Relaxed structures: GeSiO4

Biaxial strain was applied to GeSiO4 in the (001) plane. Positive strain is tensile. Indices refer to the conventional cell of the ordered crystal (Pc). The atoms and the rest of the lattice relaxed, so that the only stress is the imposed one.

GeSiO4 (Pc), -1.5% biaxial strain in the (001) plane, relaxed in LDA (VASP):
{"group": "Pc", "cell": {"a": 4.901, "b": 4.958, "c": 8.506, "beta": 125.13}, "sites": [["Ge", "2a", 0.3788, 0.318, 0.3754], ["O", "2a", 0.0932, 0.2791, 0.4322], ["O", "2a", 0.2458, 0.1301, 0.1707], ["O", "2a", 0.3965, 0.351, 0.8173], ["O", "2a", 0.7594, 0.2236, 0.58], ["Si", "2a", 0.1263, 0.1821, 0.6243]]}

GeSiO4 (Pc), +1.5% biaxial strain in the (001) plane, relaxed in LDA (VASP):
{"group": "Pc", "cell": {"a": 5.05, "b": 5.109, "c": 8.554, "beta": 126.09}, "sites": [["Ge", "2a", 0.3759, 0.3072, 0.3751], ["O", "2a", 0.1027, 0.2759, 0.4342], ["O", "2a", 0.2484, 0.1078, 0.1783], ["O", "2a", 0.3838, 0.3728, 0.8116], ["O", "2a", 0.7641, 0.2279, 0.5761], ["Si", "2a", 0.125, 0.1934, 0.6247]]}

GeSiO4 (Pc), +3% biaxial strain in the (001) plane, relaxed in LDA (VASP):
{"group": "Pc", "cell": {"a": 5.125, "b": 5.185, "c": 8.583, "beta": 126.54}, "sites": [["Ge", "2a", 0.3748, 0.3014, 0.3751], ["O", "2a", 0.1078, 0.2737, 0.4355], ["O", "2a", 0.2503, 0.0963, 0.1829], ["O", "2a", 0.3764, 0.3842, 0.8079], ["O", "2a", 0.7662, 0.2306, 0.5738], ["Si", "2a", 0.1245, 0.1994, 0.6248]]}

GeSiO4 (Pc), +3% biaxial strain in the (001) plane, other dimensions held, relaxed in LDA (VASP):
{"group": "Pc", "cell": {"a": 5.125, "b": 5.185, "c": 8.614, "beta": 126.43}, "sites": [["Ge", "2a", 0.3748, 0.3006, 0.3751], ["O", "2a", 0.1093, 0.2732, 0.4365], ["O", "2a", 0.2506, 0.0954, 0.1839], ["O", "2a", 0.3749, 0.3853, 0.8069], ["O", "2a", 0.7657, 0.2311, 0.573], ["Si", "2a", 0.1246, 0.2001, 0.6248]]}
